Relaxed structures: SrLaGa2

In SrLaGa2, one Ga atom in 16 (8-fold site) was replaced by Ge, Cd or In. All runs used one cell of 32 atoms, in which the atoms and the lattice relaxed.

SrLaGa2 (P-1), relaxed in r2SCAN:
{"group": "P-1", "cell": {"a": 4.361, "b": 6.353, "c": 9.098, "alpha": 70.18, "beta": 89.99, "gamma": 90.0}, "sites": [["Ga", "2i", 0.25, 0.637, 0.7387], ["Ga", "2i", 0.25, 0.1676, 0.1991], ["La", "2i", 0.25, 0.7087, 0.072], ["Sr", "2i", 0.2499, 0.2083, 0.5678]]}

SrLaGa2 (P-1), relaxed in PBEsol:
{"group": "P-1", "cell": {"a": 4.328, "b": 6.286, "c": 8.895, "alpha": 69.73, "beta": 89.99, "gamma": 89.99}, "sites": [["Ga", "2i", 0.2499, 0.3703, 0.8044], ["Ga", "2i", 0.25, 0.3717, 0.2564], ["La", "2i", 0.25, 0.7918, 0.9276], ["Sr", "2i", 0.2499, 0.7786, 0.4308]]}

SrLaGa2 (P-1), relaxed in HSE06:
{"group": "P-1", "cell": {"a": 4.387, "b": 6.431, "c": 9.111, "alpha": 110.65, "beta": 90.01, "gamma": 90.0}, "sites": [["Ga", "2i", 0.25, 0.1715, 0.8055], ["Ga", "2i", 0.25, 0.6347, 0.2565], ["La", "2i", 0.2501, 0.709, 0.9264], ["Sr", "2i", 0.2499, 0.2088, 0.4318]]}

Ge substituting for Ga (8-fold site) in SrLaGa2 (P-1), 1 in 16, relaxed in r2SCAN:
32
Lattice="3.2206 -4.3367 -8.6308 -3.1283 4.3363 -8.5619 6.3466 8.6713 -0.0685" pbc="T T T"
Ga 1.771 1.087 -15.481
Ge 3.213 3.251 -14.931
Sr 0.131 3.251 -13.478
Sr 6.461 7.582 -13.535
Sr 3.176 1.097 -12.344
Sr 3.183 5.403 -12.35
Ga 0.103 1.089 -10.856
Ga 0.108 5.424 -10.851
Ga 6.446 5.413 -10.925
Ga 1.546 7.59 -10.358
Ga 1.539 -1.085 -10.329
Ga 1.548 3.254 -10.318
La 4.858 -1.088 -9.257
La 4.864 3.241 -9.272
La 4.844 7.588 -9.278
La -1.482 3.261 -9.202
La 7.927 5.425 -8.067
La 1.58 1.077 -7.993
La 1.594 5.435 -8.006
La 1.594 9.744 -8.012
Ga 4.9 1.077 -6.92
Ga 4.88 5.411 -6.934
Ga 4.878 9.763 -6.935
Ga 6.353 3.238 -6.402
Ga 6.322 7.587 -6.415
Ga 0.005 3.265 -6.332
Sr 3.246 3.256 -4.91
Sr 3.233 7.588 -4.913
Sr 6.324 5.424 -3.797
Sr -0.031 1.084 -3.723
Ga 3.231 5.416 -2.29
Ga 4.676 7.587 -1.767

Ge substituting for Ga (8-fold site) in SrLaGa2 (P-1), 1 in 16, relaxed in PBEsol:
32
Lattice="3.1262 -4.2964 -8.4184 -3.1476 4.2962 -8.3927 6.2731 8.5921 -0.0254" pbc="T T T"
Ga 1.677 1.08 -15.142
Ge 3.107 3.222 -14.597
Sr 0.027 3.222 -13.184
Sr 6.285 7.513 -13.21
Sr 3.07 1.088 -12.028
Sr 3.079 5.348 -12.04
Ga -0.009 1.082 -10.576
Ga 0.001 5.374 -10.584
Ga 6.261 5.363 -10.607
Ga 1.423 -1.075 -10.067
Ga 1.435 7.519 -10.117
Ga 1.429 3.226 -10.046
La 4.69 -1.076 -9.017
La -1.592 3.243 -9.004
La 4.685 3.201 -9.031
La 4.665 7.52 -9.046
La 1.575 1.066 -7.8
La 1.578 5.403 -7.816
La 7.848 5.373 -7.835
La 1.579 9.637 -7.825
Ga 4.825 1.066 -6.75
Ga 4.814 5.362 -6.78
Ga 4.812 9.674 -6.778
Ga 6.279 3.207 -6.252
Ga 6.243 7.517 -6.266
Ga 0.005 3.235 -6.224
Sr 3.164 3.228 -4.805
Sr 3.148 7.52 -4.799
Sr 6.241 5.375 -3.662
Sr -0.042 1.075 -3.625
Ga 3.145 5.367 -2.198
Ga 4.58 7.515 -1.675

Ge substituting for Ga (8-fold site) in SrLaGa2 (P-1), 1 in 16, relaxed in HSE06:
32
Lattice="3.2217 -4.3557 -8.6012 -3.1958 4.3544 -8.5569 6.414 8.7075 -0.0429" pbc="T T T"
Ga 1.742 1.093 -15.473
Ge 3.177 3.263 -14.906
Sr 6.47 7.612 -13.487
Sr 0.079 3.266 -13.45
Sr 3.162 1.102 -12.304
Sr 3.174 5.421 -12.312
Ga 0.064 1.095 -10.802
Ga 0.068 5.447 -10.795
Ga 6.475 5.435 -10.844
Ga 1.503 -1.091 -10.274
Ga 1.517 3.265 -10.251
Ga 1.515 7.621 -10.313
La 4.852 7.621 -9.252
La 4.877 -1.093 -9.229
La -1.541 3.275 -9.2
La 4.874 3.255 -9.247
La 1.571 1.075 -7.958
La 1.583 5.464 -7.977
La 7.985 5.452 -8.007
La 1.583 9.775 -7.981
Ga 4.94 1.079 -6.919
Ga 4.911 5.436 -6.936
Ga 4.909 9.802 -6.934
Ga -0.022 3.278 -6.354
Ga 6.394 3.25 -6.399
Ga 6.36 7.618 -6.409
Sr 3.257 3.271 -4.891
Sr 3.242 7.619 -4.889
Sr 6.386 5.447 -3.766
Sr -0.042 1.087 -3.715
Ga 3.26 5.439 -2.238
Ga 4.714 7.619 -1.703

Cd substituting for Ga (8-fold site) in SrLaGa2 (P-1), 1 in 16, relaxed in r2SCAN:
32
Lattice="3.1708 -4.4091 -8.5314 -3.192 4.4086 -8.5063 6.3646 8.819 -0.0246" pbc="T T T"
Ga 1.648 0.999 -15.419
Cd 3.174 3.307 -14.732
Sr 0.032 3.303 -13.391
Sr 6.398 7.703 -13.383
Sr 3.135 1.036 -12.203
Sr 3.118 5.592 -12.194
Ga 0.037 1.079 -10.779
Ga 6.41 5.536 -10.772
Ga 0.001 5.51 -10.725
Ga 1.48 3.297 -10.3
Ga 1.478 -1.108 -10.222
Ga 1.46 7.719 -10.091
La -1.571 3.239 -9.162
La 4.79 3.369 -9.201
La 4.772 -1.103 -9.125
La 4.797 7.72 -9.123
La 1.558 1.11 -7.935
La 1.572 5.392 -7.928
La 7.915 5.506 -7.937
La 1.562 10.036 -7.905
Ga 4.821 1.209 -6.892
Ga 4.875 5.519 -6.829
Ga 4.893 9.913 -6.839
Ga -0.073 3.272 -6.312
Ga 6.266 3.343 -6.32
Ga 6.341 7.718 -6.324
Sr 3.213 3.321 -4.809
Sr 3.269 7.721 -4.84
Sr -0.046 1.095 -3.685
Sr 6.3 5.506 -3.702
Ga 3.203 5.51 -2.189
Ga 4.667 7.726 -1.728

Cd substituting for Ga (8-fold site) in SrLaGa2 (P-1), 1 in 16, relaxed in PBEsol:
32
Lattice="3.0428 -4.3853 -8.2459 -3.258 4.3851 -8.2943 6.3016 8.7709 0.0485" pbc="T T T"
Ga 1.503 1.003 -15.006
Cd 3.017 3.289 -14.339
Sr -0.11 3.287 -13.023
Sr 6.173 7.665 -12.933
Sr 2.974 1.044 -11.818
Sr 2.947 5.556 -11.797
Ga -0.121 1.07 -10.43
Ga -0.169 5.472 -10.336
Ga 6.184 5.512 -10.344
Ga 1.312 -1.099 -9.883
Ga 1.309 3.273 -9.945
Ga 1.288 7.679 -9.712
La -1.737 3.198 -8.921
La 4.563 3.371 -8.886
La 4.53 -1.095 -8.824
La 4.571 7.677 -8.811
La 1.525 1.099 -7.684
La 1.552 5.353 -7.663
La 7.818 5.485 -7.615
La 1.542 9.992 -7.643
Ga 4.744 1.193 -6.685
Ga 4.78 5.493 -6.595
Ga 4.797 9.852 -6.606
Ga -0.105 3.249 -6.173
Ga 6.175 3.33 -6.108
Ga 6.242 7.676 -6.111
Sr 3.164 7.679 -4.667
Sr 3.12 3.298 -4.628
Sr -0.07 1.084 -3.569
Sr 6.206 5.472 -3.505
Ga 3.095 5.487 -2.013
Ga 4.564 7.692 -1.596

Cd substituting for Ga (8-fold site) in SrLaGa2 (P-1), 1 in 16, relaxed in HSE06:
32
Lattice="3.1439 -4.4436 -8.4488 -3.3018 4.4415 -8.474 6.445 8.8846 0.0274" pbc="T T T"
Ga 1.567 1.012 -15.395
Cd 3.128 3.329 -14.665
Sr -0.06 3.323 -13.328
Sr 6.378 7.763 -13.246
Sr 3.09 1.051 -12.1
Sr 3.063 5.633 -12.085
Ga -0.037 1.081 -10.691
Ga -0.105 5.539 -10.575
Ga 6.411 5.585 -10.61
Ga 1.406 3.316 -10.197
Ga 1.404 -1.114 -10.11
Ga 1.381 7.777 -9.914
La -1.683 3.224 -9.125
La 4.769 3.419 -9.116
La 4.74 -1.104 -9.046
La 4.774 7.775 -9.033
La 1.516 1.113 -7.863
La 1.547 5.41 -7.841
La 7.954 5.55 -7.814
La 1.538 10.136 -7.812
Ga 4.84 1.212 -6.869
Ga 4.886 5.562 -6.763
Ga 4.911 9.979 -6.779
Ga -0.133 3.294 -6.32
Ga 6.28 3.368 -6.251
Ga 6.366 7.775 -6.273
Sr 3.259 7.781 -4.779
Sr 3.211 3.342 -4.738
Sr -0.071 1.099 -3.657
Sr 6.352 5.541 -3.625
Ga 3.217 5.559 -2.064
Ga 4.695 7.789 -1.645

In substituting for Ga (8-fold site) in SrLaGa2 (P-1), 1 in 16, relaxed in r2SCAN:
32
Lattice="3.2002 -4.3869 -8.6091 -3.1656 4.386 -8.5622 6.366 8.773 -0.046" pbc="T T T"
Ga 1.704 1.03 -15.511
In 3.228 3.289 -14.855
Sr 0.058 3.289 -13.454
Sr 6.438 7.663 -13.508
Sr 3.156 1.042 -12.277
Sr 3.152 5.536 -12.27
Ga 6.433 5.499 -10.875
Ga 0.054 1.081 -10.839
Ga 0.041 5.485 -10.821
Ga 1.5 -1.104 -10.301
Ga 1.492 3.27 -10.331
Ga 1.496 7.682 -10.258
La 4.841 3.311 -9.26
La 4.823 -1.099 -9.24
La -1.538 3.266 -9.211
La 4.828 7.678 -9.221
La 1.572 1.096 -7.992
La 1.603 5.404 -8.026
La 7.937 5.48 -8.026
La 1.603 9.951 -8.014
Ga 4.866 1.164 -6.945
Ga 4.902 5.483 -6.91
Ga 4.906 9.868 -6.912
Ga -0.035 3.275 -6.355
Ga 6.323 3.304 -6.387
Ga 6.344 7.676 -6.398
Sr 3.236 3.303 -4.89
Sr 3.275 7.678 -4.887
Sr 6.321 5.48 -3.762
Sr -0.041 1.1 -3.722
Ga 3.222 5.478 -2.25
Ga 4.671 7.695 -1.768

In substituting for Ga (8-fold site) in SrLaGa2 (P-1), 1 in 16, relaxed in PBEsol:
32
Lattice="3.0846 -4.3554 -8.3484 -3.2147 4.3568 -8.365 6.3004 8.713 0.015" pbc="T T T"
Ga 1.575 1.025 -15.13
In 3.102 3.27 -14.481
Sr -0.073 3.267 -13.126
Sr 6.235 7.615 -13.1
Sr 3.021 1.036 -11.918
Sr 3.009 5.504 -11.904
Ga -0.087 1.068 -10.518
Ga -0.104 5.445 -10.48
Ga 6.224 5.467 -10.489
Ga 1.353 -1.094 -9.985
Ga 1.347 3.244 -10.031
Ga 1.344 7.631 -9.901
La 4.606 -1.087 -8.951
La -1.678 3.226 -8.993
La 4.63 3.308 -8.977
La 4.619 7.623 -8.93
La 1.547 1.091 -7.764
La 1.586 5.345 -7.79
La 1.583 9.908 -7.778
La 7.844 5.443 -7.738
Ga 4.783 1.157 -6.753
Ga 4.816 5.447 -6.698
Ga 4.821 9.799 -6.707
Ga -0.06 3.25 -6.224
Ga 6.229 3.286 -6.188
Ga 6.257 7.624 -6.207
Sr 3.145 3.28 -4.727
Sr 3.188 7.627 -4.736
Sr -0.06 1.093 -3.611
Sr 6.229 5.439 -3.581
Ga 3.122 5.446 -2.102
Ga 4.571 7.649 -1.658

In substituting for Ga (8-fold site) in SrLaGa2 (P-1), 1 in 16, relaxed in HSE06:
32
Lattice="3.1947 -4.4119 -8.5559 -3.2466 4.412 -8.542 6.4402 8.823 -0.0141" pbc="T T T"
Ga 1.661 1.041 -15.482
In 3.192 3.31 -14.819
Sr -0.009 3.306 -13.409
Sr 6.445 7.71 -13.418
Sr 3.138 1.051 -12.209
Sr 3.131 5.568 -12.199
Ga 0.003 1.087 -10.755
Ga 6.455 5.53 -10.763
Ga -0.016 5.513 -10.724
Ga 1.458 -1.109 -10.207
Ga 1.45 3.288 -10.248
Ga 1.452 7.727 -10.145
La 4.823 -1.103 -9.191
La -1.61 3.279 -9.195
La 4.844 3.335 -9.21
La 4.831 7.718 -9.173
La 1.592 5.427 -7.968
La 1.588 10.022 -7.958
La 1.558 1.106 -7.936
La 7.995 5.506 -7.943
Ga 4.901 1.166 -6.928
Ga 4.93 5.513 -6.891
Ga 4.936 9.925 -6.9
Ga -0.071 3.294 -6.366
Ga 6.357 3.324 -6.355
Ga 6.387 7.72 -6.385
Sr 3.276 7.723 -4.864
Sr 3.246 3.321 -4.849
Sr -0.056 1.103 -3.705
Sr 6.378 5.513 -3.71
Ga 3.244 5.513 -2.176
Ga 4.705 7.741 -1.71
